Relaxed structures: NiCuAl6

Hydrostatic pressure was applied to NiCuAl6. The atoms and the lattice relaxed at each pressure.

NiCuAl6 (P-6m2), at 3 GPa, relaxed in LDA (VASP):
{"group": "P-6m2", "cell": {"a": 4.18, "c": 7.465}, "sites": [["Al", "1e", "2/3", "1/3", 0], ["Al", "1f", "2/3", "1/3", 0.5], ["Al", "2g", 0, 0, 0.3271], ["Al", "2h", "1/3", "2/3", 0.1776], ["Cu", "1a", 0, 0, 0], ["Ni", "1d", "1/3", "2/3", 0.5]]}

NiCuAl6 (P-6m2), at 6 GPa, relaxed in LDA (VASP):
{"group": "P-6m2", "cell": {"a": 4.152, "c": 7.383}, "sites": [["Al", "1e", "2/3", "1/3", 0], ["Al", "1f", "2/3", "1/3", 0.5], ["Al", "2g", 0, 0, 0.327], ["Al", "2h", "1/3", "2/3", 0.1774], ["Cu", "1a", 0, 0, 0], ["Ni", "1d", "1/3", "2/3", 0.5]]}

NiCuAl6 (P-6m2), at 12 GPa, relaxed in LDA (VASP):
{"group": "P-6m2", "cell": {"a": 4.099, "c": 7.26}, "sites": [["Al", "1e", "2/3", "1/3", 0], ["Al", "1f", "2/3", "1/3", 0.5], ["Al", "2g", 0, 0, 0.3268], ["Al", "2h", "1/3", "2/3", 0.177], ["Cu", "1a", 0, 0, 0], ["Ni", "1d", "1/3", "2/3", 0.5]]}
